Relaxed structures: CdS

Films of CdS with (10-10) faces were cut to different thicknesses. Each has the bulk's composition, and bare surfaces. The in-plane lattice was held at the bulk's, and all atoms relaxed.

The (10-10) surface of CdS (P63mc), 3.6 Å film, relaxed in r2SCAN (VASP):
4
Lattice="4.1676 0 0 0 6.7734 0 0 0 14.1889" pbc="T T F"
S 2.084 4.385 6.241
Cd 0 3.235 6.921
Cd 2.084 6.621 7.268
S 0 0.999 7.948

The (10-10) surface of CdS (P63mc), 3.6 Å film, relaxed in PBE+D3(BJ) (CP2K):
4
Lattice="4.1712 0 0 0 6.7964 0 0 0 14.1889" pbc="T T F"
S 2.086 4.407 6.174
Cd 0 3.239 6.917
Cd 2.086 6.637 7.272
S 0 1.009 8.015

The (10-10) surface of CdS (P63mc), 7.1 Å film, relaxed in r2SCAN (VASP):
8
Lattice="4.1676 0 0 0 6.7734 0 0 0 17.7557" pbc="T T F"
S 2.084 4.259 6.226
Cd 2.084 6.515 7.127
Cd 0 3.516 7.407
S 0 0.95 7.823
S 0 4.337 9.933
Cd 0 0.129 10.348
Cd 2.084 3.129 10.629
S 2.084 0.872 11.53

The (10-10) surface of CdS (P63mc), 7.1 Å film, relaxed in PBE+D3(BJ) (CP2K):
8
Lattice="4.1712 0 0 0 6.7964 0 0 0 17.7557" pbc="T T F"
S 2.086 4.274 6.169
Cd 2.086 6.535 7.112
Cd 0 3.527 7.385
S 0 0.956 7.841
S 0 4.355 9.915
Cd 0 0.128 10.371
Cd 2.086 3.137 10.644
S 2.086 0.876 11.586

The (10-10) surface of CdS (P63mc), 10.7 Å film, relaxed in r2SCAN (VASP):
12
Lattice="4.1676 0 0 0 6.7734 0 0 0 21.3225" pbc="T T F"
S 2.084 4.184 6.235
Cd 2.084 6.464 7.049
Cd 0 3.495 7.464
S 0 0.91 7.733
S 0 4.319 9.949
Cd 0 0.101 10.191
Cd 2.084 3.488 11.131
S 2.084 0.932 11.373
S 2.084 4.297 13.59
Cd 2.084 0.108 13.859
Cd 0 3.078 14.273
S 0 0.798 15.088

The (10-10) surface of CdS (P63mc), 10.7 Å film, relaxed in PBE+D3(BJ) (CP2K):
12
Lattice="4.1712 0 0 0 6.7964 0 0 0 21.3225" pbc="T T F"
S 2.086 4.199 6.179
Cd 2.086 6.484 7.037
Cd 0 3.504 7.439
S 0 0.917 7.75
S 0 4.338 9.926
Cd 0 0.098 10.218
Cd 2.086 3.497 11.105
S 2.086 0.94 11.397
S 2.086 4.315 13.572
Cd 2.086 0.106 13.883
Cd 0 3.086 14.285
S 0 0.801 15.143

The (10-10) surface of CdS (P63mc), 14.3 Å film, relaxed in r2SCAN (VASP):
16
Lattice="4.1676 0 0 0 6.7734 0 0 0 24.8893" pbc="T T F"
S 2.084 4.151 6.222
Cd 2.084 6.44 7.006
Cd 0 3.477 7.462
S 0 0.885 7.686
S 0 4.287 9.947
Cd 0 0.064 10.134
Cd 2.084 3.481 11.161
S 2.084 0.921 11.303
S 2.084 4.308 13.586
Cd 2.084 0.094 13.728
Cd 0 3.451 14.755
S 0 0.901 14.942
S 0 4.272 17.203
Cd 0 0.091 17.428
Cd 2.084 3.053 17.884
S 2.084 0.764 18.667

The (10-10) surface of CdS (P63mc), 14.3 Å film, relaxed in PBE+D3(BJ) (CP2K):
16
Lattice="4.1712 0 0 0 6.7964 0 0 0 24.8893" pbc="T T F"
S 2.086 4.157 6.175
Cd 2.086 6.459 6.979
Cd 0 3.49 7.454
S 0 0.891 7.688
S 0 4.307 9.937
Cd 0 0.065 10.143
Cd 2.086 3.49 11.15
S 2.086 0.929 11.313
S 2.086 4.327 13.577
Cd 2.086 0.092 13.74
Cd 0 3.463 14.747
S 0 0.908 14.953
S 0 4.29 17.201
Cd 0 0.091 17.435
Cd 2.086 3.061 17.91
S 2.086 0.759 18.714
